Relaxed structures: KNi2Se2

Hydrostatic pressure was applied to KNi2Se2. The atoms and the lattice relaxed at each pressure.

KNi2Se2 (I4/mmm), at 1.5 GPa, relaxed in PBE (VASP):
{"group": "I4/mmm", "cell": {"a": 3.933, "c": 12.822}, "sites": [["K", "2a", 0, 0, 0], ["Ni", "4d", 0, 0.5, 0.25], ["Se", "4e", 0, 0, 0.3537]]}

KNi2Se2 (I4/mmm), at 1.5 GPa, relaxed in r2SCAN (VASP):
{"group": "I4/mmm", "cell": {"a": 3.889, "c": 12.786}, "sites": [["K", "2a", 0, 0, 0], ["Ni", "4d", 0, 0.5, 0.25], ["Se", "4e", 0, 0, 0.3531]]}

KNi2Se2 (I4/mmm), at 3 GPa, relaxed in PBE (VASP):
{"group": "I4/mmm", "cell": {"a": 3.909, "c": 12.59}, "sites": [["K", "2a", 0, 0, 0], ["Ni", "4d", 0, 0.5, 0.25], ["Se", "4e", 0, 0, 0.3558]]}

KNi2Se2 (I4/mmm), at 3 GPa, relaxed in r2SCAN (VASP):
{"group": "I4/mmm", "cell": {"a": 3.865, "c": 12.596}, "sites": [["K", "2a", 0, 0, 0], ["Ni", "4d", 0, 0.5, 0.25], ["Se", "4e", 0, 0, 0.3549]]}

KNi2Se2 (I4/mmm), at 4.5 GPa, relaxed in PBE (VASP):
{"group": "I4/mmm", "cell": {"a": 3.888, "c": 12.397}, "sites": [["K", "2a", 0, 0, 0], ["Ni", "4d", 0, 0.5, 0.25], ["Se", "4e", 0, 0, 0.3574]]}

KNi2Se2 (I4/mmm), at 4.5 GPa, relaxed in r2SCAN (VASP):
{"group": "I4/mmm", "cell": {"a": 3.846, "c": 12.425}, "sites": [["K", "2a", 0, 0, 0], ["Ni", "4d", 0, 0.5, 0.25], ["Se", "4e", 0, 0, 0.3564]]}
